Crystal record: NbIr2 (Fd-3m)

This crystal was derived from NbCo2 (Fd-3m) by replacing Co by Ir.

r2SCAN: meta-GGA DFT (our DFT code), gave the structure
HSE06: hybrid DFT (our DFT code), relaxed for itself
PBEsol: plane-wave DFT (our DFT code), relaxed for itself
PET-OMat-S: machine-learned potential, relaxed for itself

Computing times, on virtual CPUs of a shared AMD EPYC server
Method | k-points | One run
r2SCAN (our DFT code) | 9×9×9 | 33 s on 1 CPU
PBEsol (our DFT code) | 9×9×9 | 18 s on 1 CPU
rSCAN (VASP) | 9×9×9 | not given
r2SCAN-L (VASP) | 9×9×9 | not given
HSE06 (our DFT code) | 7×7×7 | 36 s on 4 CPUs
HSE12 (our DFT code) | 7×7×7 | 39 s on 4 CPUs
PET-OMat-S | n/a | under 1 s on 1 CPU
PBEsol+DMFT (w2dynamics) | 14×14×14 | not given
One run is the wall time to compute the 6-atom cell from scratch, at fixed geometry with those k-points, plus any analysis of its bands, orbitals and charges, which differs between methods. DMFT's k-points and times are for primitive cells, which can have fewer atoms, and one run covers its bands and all the iterations of its loop.

A machine-learned potential finds that this structure, once disturbed, distorts and gains at least 167 meV per atom. HSE06 tends to make a metal's bands too wide and its moments too large, so a GGA is often nearer to measurement. The density of states is a broadened average over interpolated bands, and can be 20% or more from the value at the Fermi level itself.

Cubic, Fd-3m (No. 227, origin choice 1), with a = 7.259 Å
Ir 16d (0.125, 0.125, 0.625)
Nb 8a (0, 0, 0)

Property | r2SCAN | HSE06 | PBEsol | PET-OMat-S
Formation energy (eV/atom) | −0.261 | −0.267 | −0.219 | −0.238
Volume per atom (Å³) | 15.94 | 15.72 | 15.73 | 16.26
Bulk modulus (GPa) | 303 | 317 | 309 | 271
Density of states at E_F (states/eV per atom) | 1.23 | 1.12 | 1.25 | n/a
Shear modulus (GPa) | 133 | n/a | 141 | 138
Debye temperature from elasticity (K) | 374 | n/a | 385 | 382
Highest phonon at Γ (cm⁻¹) | n/a | 286 | 293 | 273

It has no band gap in r2SCAN, and the states at the Fermi level are mainly Ir d and Nb d. It has none in HSE06 or HSE12 either. Dynamical mean-field theory (PBEsol+DMFT in w2dynamics; U = 3 eV and J = 0.48 eV on Nb d) describes the paramagnet at 600 K. Such results depend on U and J. The paramagnet is a Fermi liquid. It has a mass enhancement of 1.1 and no large unscreened d moment.

At 0 K, PBEsol finds it unstable, with imaginary vibration at the zone centre (down to 101i cm⁻¹).